Relaxed structures: LaY2Pd9

One point defect at a time was put into LaY2Pd9: Pd vacancy (site 1 of 4); Pd interstitial; N interstitial. The perfect cell has 24 atoms. Its lattice was held, and the atoms relaxed.

LaY2Pd9 (P4/mmm), relaxed in r2SCAN+D3(BJ):
{"group": "P4/mmm", "cell": {"a": 4.109, "c": 12.272}, "sites": [["La", "1a", 0, 0, 0], ["Pd", "1c", 0.5, 0.5, 0], ["Pd", "2e", 0, 0.5, 0.5], ["Pd", "2h", 0.5, 0.5, 0.3355], ["Pd", "4i", 0, 0.5, 0.1723], ["Y", "2g", 0, 0, 0.3371]]}

A neutral Pd vacancy (site 1 of 4) in LaY2Pd9 (P4/mmm), 24-atom cell, relaxed in r2SCAN:
{"group": "I4/mmm", "cell": {"a": 5.849, "c": 24.712}, "sites": [["La", "4c", 0, 0.5, 0], ["Pd", "2b", 0, 0, 0.5], ["Pd", "4e", 0, 0, 0.1664], ["Pd", "4e", 0, 0, 0.3318], ["Pd", "8f", 0.25, 0.25, 0.25], ["Pd", "16m", 0.2491, 0.2491, 0.414], ["Y", "8g", 0, 0.5, 0.1689]]}

A neutral Pd vacancy (site 1 of 4) in LaY2Pd9 (P4/mmm), 24-atom cell, relaxed in PBEsol:
{"group": "I4/mmm", "cell": {"a": 5.789, "c": 24.463}, "sites": [["La", "4c", 0, 0.5, 0], ["Pd", "2b", 0, 0, 0.5], ["Pd", "4e", 0, 0, 0.1665], ["Pd", "4e", 0, 0, 0.3319], ["Pd", "8f", 0.25, 0.25, 0.25], ["Pd", "16m", 0.2492, 0.2492, 0.4144], ["Y", "8g", 0, 0.5, 0.1686]]}

A neutral Pd vacancy (site 1 of 4) in LaY2Pd9 (P4/mmm), 24-atom cell, relaxed in r2SCAN+D3(BJ):
{"group": "I4/mmm", "cell": {"a": 5.811, "c": 24.544}, "sites": [["La", "4c", 0, 0.5, 0], ["Pd", "2b", 0, 0, 0.5], ["Pd", "4e", 0, 0, 0.1665], ["Pd", "4e", 0, 0, 0.332], ["Pd", "8f", 0.25, 0.25, 0.25], ["Pd", "16m", 0.2498, 0.2498, 0.4143], ["Y", "8g", 0, 0.5, 0.1688]]}

A neutral Pd interstitial in LaY2Pd9 (P4/mmm), 24-atom cell, relaxed in r2SCAN:
{"group": "I4/mmm", "cell": {"a": 5.849, "c": 24.712}, "sites": [["La", "4c", 0, 0.5, 0], ["Pd", "2a", 0, 0, 0], ["Pd", "4e", 0, 0, 0.1755], ["Pd", "4e", 0, 0, 0.333], ["Pd", "4e", 0, 0, 0.4513], ["Pd", "8f", 0.25, 0.25, 0.25], ["Pd", "16m", 0.2256, 0.2256, 0.0926], ["Y", "8g", 0, 0.5, 0.1712]]}

A neutral Pd interstitial in LaY2Pd9 (P4/mmm), 24-atom cell, relaxed in PBEsol:
{"group": "I4/mmm", "cell": {"a": 5.789, "c": 24.463}, "sites": [["La", "4c", 0, 0.5, 0], ["Pd", "2a", 0, 0, 0], ["Pd", "4e", 0, 0, 0.1754], ["Pd", "4e", 0, 0, 0.3332], ["Pd", "4e", 0, 0, 0.4514], ["Pd", "8f", 0.25, 0.25, 0.25], ["Pd", "16m", 0.2257, 0.2257, 0.0923], ["Y", "8g", 0, 0.5, 0.1711]]}

A neutral Pd interstitial in LaY2Pd9 (P4/mmm), 24-atom cell, relaxed in r2SCAN+D3(BJ):
{"group": "I4/mmm", "cell": {"a": 5.811, "c": 24.544}, "sites": [["La", "4c", 0, 0.5, 0], ["Pd", "2a", 0, 0, 0], ["Pd", "4e", 0, 0, 0.1756], ["Pd", "4e", 0, 0, 0.3329], ["Pd", "4e", 0, 0, 0.4513], ["Pd", "8f", 0.25, 0.25, 0.25], ["Pd", "16m", 0.2257, 0.2257, 0.0926], ["Y", "8g", 0, 0.5, 0.1712]]}

A neutral N interstitial in LaY2Pd9 (P4/mmm), 24-atom cell, relaxed in r2SCAN:
{"group": "I4mm", "cell": {"a": 5.849, "c": 24.712}, "sites": [["La", "4b", 0, 0.5, 0.4966], ["N", "2a", 0, 0, 0.0806], ["Pd", "2a", 0, 0, 0.1682], ["Pd", "2a", 0, 0, 0.3322], ["Pd", "2a", 0, 0, 0.5011], ["Pd", "2a", 0, 0, 0.6685], ["Pd", "2a", 0, 0, 0.8322], ["Pd", "2a", 0, 0, 0.9948], ["Pd", "8c", 0.2429, 0.2429, 0.5872], ["Pd", "8c", 0.2489, 0.2489, 0.4132], ["Pd", "8c", 0.2496, 0.2496, 0.2509], ["Y", "4b", 0, 0.5, 0.1725], ["Y", "4b", 0, 0.5, 0.3315]]}

A neutral N interstitial in LaY2Pd9 (P4/mmm), 24-atom cell, relaxed in PBEsol:
{"group": "I4mm", "cell": {"a": 5.789, "c": 24.463}, "sites": [["La", "4b", 0, 0.5, 0.4961], ["N", "2a", 0, 0, 0.0819], ["Pd", "2a", 0, 0, 0.1685], ["Pd", "2a", 0, 0, 0.3322], ["Pd", "2a", 0, 0, 0.501], ["Pd", "2a", 0, 0, 0.6682], ["Pd", "2a", 0, 0, 0.8322], ["Pd", "2a", 0, 0, 0.996], ["Pd", "8c", 0.2434, 0.2434, 0.5865], ["Pd", "8c", 0.2492, 0.2492, 0.4135], ["Pd", "8c", 0.2498, 0.2498, 0.2508], ["Y", "4b", 0, 0.5, 0.1723], ["Y", "4b", 0, 0.5, 0.3317]]}

A neutral N interstitial in LaY2Pd9 (P4/mmm), 24-atom cell, relaxed in r2SCAN+D3(BJ):
{"group": "I4mm", "cell": {"a": 5.811, "c": 24.544}, "sites": [["La", "4b", 0, 0.5, 0.4968], ["N", "2a", 0, 0, 0.0802], ["Pd", "2a", 0, 0, 0.1683], ["Pd", "2a", 0, 0, 0.3322], ["Pd", "2a", 0, 0, 0.5009], ["Pd", "2a", 0, 0, 0.6688], ["Pd", "2a", 0, 0, 0.8323], ["Pd", "2a", 0, 0, 0.9942], ["Pd", "8c", 0.2424, 0.2424, 0.5872], ["Pd", "8c", 0.2487, 0.2487, 0.4132], ["Pd", "8c", 0.2496, 0.2496, 0.251], ["Y", "4b", 0, 0.5, 0.1725], ["Y", "4b", 0, 0.5, 0.3316]]}
